Relaxed structures: HfPd2Te4Se2

Biaxial strain was applied to HfPd2Te4Se2 in the (0001) plane. Positive strain is tensile. The atoms and the rest of the lattice relaxed, so that the only stress is the imposed one.

HfPd2Te4Se2 (P3m1), -1.6% biaxial strain in the (0001) plane, relaxed in PBE+D3(BJ) (VASP):
{"group": "P3m1", "cell": {"a": 3.832, "c": 16.628}, "sites": [["Hf", "1a", 0, 0, 0.6727], ["Pd", "1a", 0, 0, 0.011], ["Pd", "1a", 0, 0, 0.3098], ["Se", "1b", "1/3", "2/3", 0.2317], ["Se", "1b", "1/3", "2/3", 0.9347], ["Te", "1b", "1/3", "2/3", 0.5634], ["Te", "1c", "2/3", "1/3", 0.0976], ["Te", "1c", "2/3", "1/3", 0.3973], ["Te", "1c", "2/3", "1/3", 0.7818]]}

HfPd2Te4Se2 (P3m1), -0.8% biaxial strain in the (0001) plane, relaxed in PBE+D3(BJ) (VASP):
{"group": "P3m1", "cell": {"a": 3.863, "c": 16.497}, "sites": [["Hf", "1a", 0, 0, 0.6723], ["Pd", "1a", 0, 0, 0.0116], ["Pd", "1a", 0, 0, 0.3099], ["Se", "1b", "1/3", "2/3", 0.2321], ["Se", "1b", "1/3", "2/3", 0.9358], ["Te", "1b", "1/3", "2/3", 0.5629], ["Te", "1c", "2/3", "1/3", 0.0977], ["Te", "1c", "2/3", "1/3", 0.3966], ["Te", "1c", "2/3", "1/3", 0.7812]]}

HfPd2Te4Se2 (P3m1), +0.8% biaxial strain in the (0001) plane, relaxed in PBE+D3(BJ) (VASP):
{"group": "P3m1", "cell": {"a": 3.925, "c": 16.248}, "sites": [["Hf", "1a", 0, 0, 0.6718], ["Pd", "1a", 0, 0, 0.0127], ["Pd", "1a", 0, 0, 0.3097], ["Se", "1b", "1/3", "2/3", 0.2326], ["Se", "1b", "1/3", "2/3", 0.9379], ["Te", "1b", "1/3", "2/3", 0.5621], ["Te", "1c", "2/3", "1/3", 0.0976], ["Te", "1c", "2/3", "1/3", 0.395], ["Te", "1c", "2/3", "1/3", 0.7806]]}

HfPd2Te4Se2 (P3m1), +1.6% biaxial strain in the (0001) plane, relaxed in PBE+D3(BJ) (VASP):
{"group": "P3m1", "cell": {"a": 3.957, "c": 16.11}, "sites": [["Hf", "1a", 0, 0, 0.6716], ["Pd", "1a", 0, 0, 0.0131], ["Pd", "1a", 0, 0, 0.3096], ["Se", "1b", "1/3", "2/3", 0.2328], ["Se", "1b", "1/3", "2/3", 0.9388], ["Te", "1b", "1/3", "2/3", 0.5618], ["Te", "1c", "2/3", "1/3", 0.0975], ["Te", "1c", "2/3", "1/3", 0.3943], ["Te", "1c", "2/3", "1/3", 0.7804]]}

HfPd2Te4Se2 (P3m1), +1.6% biaxial strain in the (0001) plane, other dimensions held, relaxed in PBE+D3(BJ) (VASP):
{"group": "P3m1", "cell": {"a": 3.957, "c": 16.37}, "sites": [["Hf", "1a", 0, 0, 0.6718], ["Pd", "1a", 0, 0, 0.0138], ["Pd", "1a", 0, 0, 0.3087], ["Se", "1b", "1/3", "2/3", 0.2327], ["Se", "1b", "1/3", "2/3", 0.9403], ["Te", "1b", "1/3", "2/3", 0.5634], ["Te", "1c", "2/3", "1/3", 0.0974], ["Te", "1c", "2/3", "1/3", 0.3926], ["Te", "1c", "2/3", "1/3", 0.7793]]}
